Relaxed structures: BaScGa8

In BaScGa8, every Ba atom was replaced by K, Ca or Sr. Each began in the structure of BaScGa8, and the atoms and the lattice relaxed within its symmetry.

CaScGa8 (C2/m), held on the lattice of BaScGa8, relaxed in PBEsol (GPAW):
{"group": "C2/m", "cell": {"a": 11.351, "b": 4.598, "c": 8.187, "beta": 110.04}, "sites": [["Ca", "2a", 0, 0, 0], ["Ga", "4i", 0.092, 0.5, 0.3371], ["Ga", "4i", 0.138, 0.5, 0.8151], ["Ga", "4i", 0.2182, 0, 0.3761], ["Ga", "4i", 0.2438, 0.5, 0.1571], ["Sc", "2c", 0, 0, 0.5]]}
